Crystal record: Sr4AgCuO8 (C2/m)

The starting structure is that of Sr2CuO4 (I4/mmm), with half of the Cu replaced by Ag in one ordered arrangement.

The geometry is from PBE (VASP, 520 eV cutoff) under symmetry constraints. Values from the machine-learned potential MACE-MPA-0 follow a separate relaxation.

Computing times, on virtual CPUs of a shared server
Method | k-points | One run
PBE (VASP) | 8×8×4 | 3.3 min on 12 CPUs
MACE-MPA-0 | n/a | under 1 s on 1 CPU
One run is the wall time to compute the 14-atom cell from scratch, at fixed geometry with those k-points, plus any analysis of its bands, orbitals and charges, which differs between methods.

The density of states is a broadened average over interpolated bands, and can be 20% or more from the value at the Fermi level itself. The orbitals' densities at the program's own Fermi level add up to more than the PBE density of states. Two such values in three are over 10% too low, and some by half.

data_Sr4AgCuO8
_symmetry_space_group_name_H-M 'C2/m'
_symmetry_Int_Tables_number 12
_cell_length_a 13.045
_cell_length_b 4.023
_cell_length_c 7.996
_cell_angle_alpha 90
_cell_angle_beta 107.87
_cell_angle_gamma 90
loop_
_atom_site_label
_atom_site_fract_x
_atom_site_fract_y
_atom_site_fract_z
O1 0.0071 0 0.7449
O2 0.1647 0 0.092
O3 0.1572 0 0.5711
O4 0 0.5 0
O5 0 0.5 0.5
Cu1 0 0 0.5
Sr1 0.3594 0 0.1866
Sr2 0.6402 0 0.3256
Ag1 0 0 0

Property | Method and value
Formation energy (eV/atom) | PBE gives −1.696, MACE-MPA-0 gives −1.834
Volume per atom (Å³) | PBE gives 14.27, MACE-MPA-0 gives 14.33
Bulk modulus (GPa) | MACE-MPA-0 gives 100
Density of states within 0.4 eV of E_F (states/eV per atom) | PBE gives 0.35

It has no band gap in PBE, and the states at the Fermi level are mainly O p.

At 0 K, MACE-MPA-0 finds it unstable, with imaginary vibration in a supercell of 56 atoms (down to 77i cm⁻¹).